Orthorhombic Co6AgAl2 from first principles

This crystal was modelled from Pd6CuAl2 (Fmmm) by replacing Cu by Ag, then replacing Pd by Co.

How was it computed?
Our DFT code relaxed the cell in PBEsol, with our DFT code's soft PAW datasets, plane waves to 420 eV, Gaussian smearing of 0.1 eV. That geometry also served for r2SCAN (VASP). A copy was also relaxed with the hybrid HSE06 (our DFT code) and the machine-learned potential PET-OMat-S.

Computing times, on virtual CPUs of a shared AMD EPYC server
Method | k-points | One run
PBEsol (our DFT code) | 9×9×9 | 2 min on 1 CPU
r2SCAN (VASP) | 9×9×9 | not given
HSE12s (our DFT code) | 9×9×9 | 2.1 min on 16 CPUs
HSE06 (our DFT code) | 9×9×9 | 1.7 min on 16 CPUs
PET-OMat-S | n/a | under 1 s on 1 CPU
PBEsol+DMFT (w2dynamics) | 10×10×10 | not given
One run is the wall time to compute the 9-atom cell from scratch, at fixed geometry with those k-points, plus any analysis of its bands, orbitals and charges, which differs between methods. DMFT's k-points and times are for primitive cells, which can have fewer atoms, and one run covers its bands and all the iterations of its loop.

HSE06 tends to make a metal's bands too wide and its moments too large, so a GGA is often nearer to measurement. The density of states is a broadened average over interpolated bands, and can be 20% or more from the value at the Fermi level itself. Bulk Co6AgAl2 was computed with parallel spins. At its relaxed geometry under PBEsol, one antiparallel start ends within 15 meV per magnetic atom, so the true order is left open.

Where are the atoms?
data_Co6AgAl2
_symmetry_space_group_name_H-M 'Fmmm'
_symmetry_Int_Tables_number 69
_cell_length_a 3.704
_cell_length_b 10.153
_cell_length_c 11.163
_cell_angle_alpha 90
_cell_angle_beta 90
_cell_angle_gamma 90
loop_
_atom_site_label
_atom_site_fract_x
_atom_site_fract_y
_atom_site_fract_z
Al1 0 0 0.336
Ag1 0 0 0
Co1 0 0.3171 0
Co2 0 0.1749 0.1706

What does the calculation predict?
Property | Method and value
Formation energy (eV/atom) | PBEsol gives −0.079, PET-OMat-S gives −0.075
Spin moment per atom (μB) | PBEsol gives 0.83, HSE06 gives 1.22, r2SCAN gives 1.04
Volume per atom (Å³) | PBEsol gives 11.66, PET-OMat-S gives 12.15
Bulk modulus (GPa) | PET-OMat-S gives 157
Density of states at E_F (states/eV per atom) | PBEsol gives 0.82, HSE06 gives 0.17, r2SCAN gives 0.57

It has no band gap in PBEsol, and the states at the Fermi level are mainly Co d. It has none in HSE12s or HSE06 either. The force field EAM has no result, as it relaxes the parent to another structure. Dynamical mean-field theory (PBEsol+DMFT in w2dynamics; U = 7.3 eV and J = 0.88 eV on Co d) describes the paramagnet at 600 K. Such results depend on U and J. The paramagnet is a Fermi liquid. It has a mass enhancement of 2.1 and unscreened d moments of up to 0.8 μB.

What is known of its stability?
At 0 K, PET-OMat-S finds no imaginary vibration in a supercell of 72 atoms.